Relaxed structures: Co2Pd

In Co2Pd, every Pd atom was replaced by Rh or Ag. Each began in the structure of Co2Pd, and the atoms and the lattice relaxed within its symmetry.

Co2Ag (P-3m1), held on the lattice of Co2Pd, spin-polarized, relaxed in PBE (VASP):
{"group": "P-3m1", "cell": {"a": 2.629, "c": 6.301}, "sites": [["Ag", "1a", 0, 0, 0], ["Co", "2d", "1/3", "2/3", 0.6437]]}
